Relaxed structures: Ti3MoAl8

One point defect at a time was put into Ti3MoAl8: Al vacancy (site 7 of 8); Ti vacancy (site 1 of 3); O interstitial. The perfect cell has 24 atoms. Its lattice was held, and the atoms relaxed.

A neutral Al vacancy (site 7 of 8) in Ti3MoAl8 (Imm2), 24-atom cell, relaxed in PBEsol (Quantum ESPRESSO):
23
Lattice="-3.8985 3.9202 0 -3.8985 -3.9202 0 1.9492 1.9601 12.0337" pbc="T T T"
Al -3.898 -1.96 0
Ti -3.898 -0.01 1.88
Ti 0 0.01 1.88
Al -5.809 1.96 2.019
Al -1.988 1.961 2.019
Al -3.898 -1.96 3.913
Al -3.898 1.96 3.899
Ti -5.848 0 4.126
Ti -1.949 0 4.135
Al -1.947 -1.957 6.012
Al -3.905 0.001 6.037
Al -1.951 1.957 6.012
Al -3.892 3.919 6.037
Ti -1.949 0 7.941
Ti -1.949 3.92 7.916
Al -3.898 1.96 8.139
Al 0 1.96 8.137
Al -4.039 0.004 10.013
Al -3.758 3.916 10.013
Mo -1.957 -1.801 10.152
Mo -1.941 1.801 10.152
Al -3.898 1.96 11.989
Al 0 1.96 11.997

A neutral Ti vacancy (site 1 of 3) in Ti3MoAl8 (Imm2), 24-atom cell, relaxed in PBEsol (Quantum ESPRESSO):
23
Lattice="-3.8985 3.9202 0 -3.8985 -3.9202 0 1.9492 1.9601 12.0337" pbc="T T T"
Al -3.898 -1.96 0.04
Al -5.848 0 0.047
Ti -3.844 0.001 1.89
Ti -0.054 -0.001 1.89
Al -5.843 1.947 2.083
Al -1.954 1.973 2.083
Al -3.898 -1.96 3.969
Al -3.898 1.96 3.964
Ti -1.949 0 4.131
Al -3.927 0 5.975
Al -5.85 1.942 5.969
Al -1.947 1.978 5.969
Al -3.87 3.92 5.975
Ti -1.949 3.92 7.839
Ti -1.949 0 7.959
Al -3.898 1.96 8.117
Al 0 1.96 8.119
Al -3.993 -0.033 9.931
Al -3.804 3.953 9.931
Mo -1.88 -1.827 10.22
Mo -2.018 1.827 10.22
Al 0 1.96 11.967
Al -1.949 3.92 11.983

A neutral O interstitial in Ti3MoAl8 (Imm2), 24-atom cell, relaxed in PBEsol (Quantum ESPRESSO):
25
Lattice="-3.8985 3.9202 0 -3.8985 -3.9202 0 1.9492 1.9601 12.0337" pbc="T T T"
Al -3.898 -1.96 0.022
Ti -3.991 -0.02 1.864
Ti -3.806 3.94 1.864
O -1.949 0 1.959
Al -5.834 1.884 2.051
Al -1.963 2.036 2.051
Al -3.898 -1.96 3.972
Al -3.898 1.96 3.968
Ti -5.848 0 4.127
Ti -1.949 0 4.162
Al -1.949 -1.952 6.036
Al -1.95 1.952 6.036
Al -3.909 -0.002 6.052
Al -3.888 3.922 6.052
Ti -1.949 0 7.928
Ti -1.949 3.92 7.906
Al -3.898 1.96 8.146
Al 0 1.96 8.144
Al -3.999 0.022 9.936
Al -3.798 3.898 9.936
Mo -1.965 -1.798 10.219
Mo -1.933 1.798 10.219
Al -3.898 1.96 11.947
Al 0 1.96 11.934
Al -1.949 3.92 11.957
